Trigonal Pb2Zn2S3Te from first principles

Pb2Zn2S3Te was modelled from Pb2Cd2S3Te (R3m; itself made from CdS by substitution) by replacing Cd by Zn.

How was it computed?
VASP relaxed the cell in HSE06, with PBE PAW potentials (S, Zn, Te_GW, Pb_d), a 450 eV cutoff, Gaussian smearing of 0.02 eV, 25% exact exchange screened at 0.2 1/Å, and energies, forces and stresses corrected to twice the k-points along each axis by r2SCAN's change. A copy was also relaxed with r2SCAN (VASP) and the machine-learned potential SevenNet-l3i5.

Computing times, on virtual CPUs of a shared Intel Xeon server
Method | k-points | One run
HSE06 (VASP) | 3×3×3 | 5 min on 8 CPUs
r2SCAN (VASP) | 7×7×7 | 2.8 min on 6 CPUs
MS1 (VASP) | 7×7×7 | 4.7 min on 4 CPUs
SevenNet-l3i5 | n/a | under 1 s on 1 CPU
One run is the wall time to compute the 8-atom cell from scratch, at fixed geometry with those k-points, plus any analysis of its bands, orbitals and charges, which differs between methods. Semilocal runs correct the energies, forces and stresses of HSE06 (VASP) for a coarse k-mesh, and a single run's time leaves them out.

A machine-learned potential finds that this structure, once disturbed, distorts and gains at least 70 meV per atom. Spin-orbit coupling is left out of the properties listed below, though the crystal holds Pb and Te. The formation energy's elemental references include the S8 molecule. The HSE06 k-mesh is coarse, which can put its gap about 0.1 eV off.

Where are the atoms?
The crystal is trigonal (R3m). Its primitive cell in POSCAR format:
Pb2Zn2S3Te
1.0
2.0017 3.4671 0
-2.0017 3.4671 0
0 -2.3114 16.306
S Zn Te Pb
3 2 1 2
Direct
0.9586 0.9586 0.8759
0.4169 0.4169 0.2507
0.6873 0.6873 0.0618
0.0105 0.0105 0.0315
0.7386 0.7386 0.2158
0.1899 0.1899 0.5698
0.2629 0.2629 0.7888
0.4853 0.4853 0.4558

What does the calculation predict?
Band gap (eV): HSE06 gives 0.52, r2SCAN gives 0.12
Formation energy (eV/atom): HSE06 gives −0.542, r2SCAN gives −0.587, SevenNet-l3i5 gives −0.491
Volume per atom (Å³): HSE06 gives 28.29, r2SCAN gives 27.89, SevenNet-l3i5 gives 28.53

In HSE06 the valence edge is mainly Te p. mBJ in the program VASP has no result, as it failed a test of convergence.

What is known of its stability?
At 0 K, SevenNet-l3i5 finds a vibration that is very soft or unstable.